Relaxed structures: CaNiCN

The outermost plane of Ca on both faces of a (100) film of CaNiCN was replaced by Sr or Pb. The film has 20 atoms in its cell. They relaxed, at the in-plane lattice that an earlier step gave it.

A (100) film of CaNiCN, about 9 Å thick (on the ordered crystal's own axes), relaxed in PBEsol:
20
Lattice="3.4236 0 0 0 7.3592 0 0 0 19.8484" pbc="T T F"
C 0 1.221 6.545
N 0 2.479 6.461
Ca 0 4.878 6.484
Ni 1.712 0.141 6.688
N 1.712 4.829 8.126
Ca 1.712 2.487 8.203
C 1.712 6.181 8.193
Ni 0 7.299 8.279
C 0 1.132 9.924
N 0 2.465 9.924
Ca 0 4.857 9.924
Ni 1.712 7.307 9.924
Ca 1.712 2.487 11.645
Ni 0 7.299 11.569
N 1.712 4.829 11.723
C 1.712 6.181 11.656
Ni 1.712 0.141 13.16
C 0 1.221 13.303
N 0 2.479 13.388
Ca 0 4.878 13.364

A (100) film of CaNiCN, about 9 Å thick (on the ordered crystal's own axes), relaxed in r2SCAN:
20
Lattice="3.4236 0 0 0 7.3592 0 0 0 19.8484" pbc="T T F"
N 0 2.492 6.409
Ca 0 4.892 6.444
C 0 1.242 6.453
Ni 1.712 0.142 6.667
N 1.712 4.819 8.11
Ca 1.712 2.482 8.18
C 1.712 6.169 8.172
Ni 0 7.28 8.275
C 0 1.13 9.924
N 0 2.461 9.924
Ca 0 4.85 9.924
Ni 1.712 7.313 9.924
Ni 0 7.28 11.573
Ca 1.712 2.482 11.669
N 1.712 4.819 11.739
C 1.712 6.169 11.677
Ni 1.712 0.142 13.181
C 0 1.242 13.395
N 0 2.492 13.44
Ca 0 4.892 13.405

A (100) film of CaNiCN, about 9 Å thick (on the ordered crystal's own axes), with Sr for the outermost Ca, relaxed in PBEsol:
20
Lattice="3.4236 0 0 0 7.3592 0 0 0 19.9272" pbc="T T F"
Sr 0 4.926 6.279
N 0 2.401 6.456
C 0 1.148 6.605
Ni 1.712 0.125 6.718
Ca 1.712 2.502 8.229
N 1.712 4.851 8.168
C 1.712 6.186 8.24
Ni 0 7.335 8.329
C 0 1.158 9.964
N 0 2.492 9.964
Ca 0 4.873 9.964
Ni 1.712 7.318 9.964
Ni 0 7.335 11.598
Ca 1.712 2.502 11.699
C 1.712 6.186 11.687
N 1.712 4.851 11.759
Ni 1.712 0.125 13.209
C 0 1.148 13.323
N 0 2.401 13.472
Sr 0 4.926 13.648

A (100) film of CaNiCN, about 9 Å thick (on the ordered crystal's own axes), with Sr for the outermost Ca, relaxed in r2SCAN:
20
Lattice="3.4236 0 0 0 7.3592 0 0 0 19.9272" pbc="T T F"
Sr 0 4.933 6.223
N 0 2.399 6.412
C 0 1.153 6.555
Ni 1.712 0.119 6.693
N 1.712 4.847 8.149
Ca 1.712 2.5 8.213
C 1.712 6.177 8.221
Ni 0 7.336 8.32
C 0 1.165 9.964
N 0 2.498 9.964
Ca 0 4.876 9.964
Ni 1.712 7.321 9.964
Ni 0 7.336 11.607
Ca 1.712 2.5 11.714
C 1.712 6.177 11.706
N 1.712 4.847 11.778
Ni 1.712 0.119 13.234
C 0 1.153 13.372
N 0 2.399 13.515
Sr 0 4.933 13.705

A (100) film of CaNiCN, about 9 Å thick (on the ordered crystal's own axes), with Pb for the outermost Ca, relaxed in PBEsol:
20
Lattice="3.4236 0 0 0 7.3592 0 0 0 19.9272" pbc="T T F"
Pb 0 6.247 4.805
N 0 2.077 6.47
C 0 0.852 6.649
Ni 1.712 7.145 6.682
Ca 1.712 2.535 8.022
N 1.712 4.819 8.334
C 1.712 6.078 8.291
Ni 0 7.229 8.352
C 0 1.082 9.964
N 0 2.39 9.964
Ca 0 4.731 9.964
Ni 1.712 7.339 9.964
N 1.712 4.819 11.593
C 1.712 6.078 11.636
Ni 0 7.229 11.575
Ca 1.712 2.535 11.905
Ni 1.712 7.145 13.246
C 0 0.852 13.278
N 0 2.077 13.457
Pb 0 6.247 15.122

A (100) film of CaNiCN, about 9 Å thick (on the ordered crystal's own axes), with Pb for the outermost Ca, relaxed in r2SCAN:
20
Lattice="3.4236 0 0 0 7.3592 0 0 0 19.9272" pbc="T T F"
Pb 0 6.255 4.712
N 0 2.07 6.419
C 0 0.861 6.634
Ni 1.712 7.116 6.641
Ca 1.712 2.532 7.998
N 1.712 4.819 8.316
C 1.712 6.071 8.266
Ni 0 7.24 8.339
C 0 1.096 9.964
N 0 2.399 9.964
Ca 0 4.74 9.964
Ni 1.712 7.346 9.964
N 1.712 4.819 11.611
Ni 0 7.24 11.588
C 1.712 6.071 11.661
Ca 1.712 2.532 11.929
C 0 0.861 13.293
Ni 1.712 7.116 13.286
N 0 2.07 13.509
Pb 0 6.255 15.215
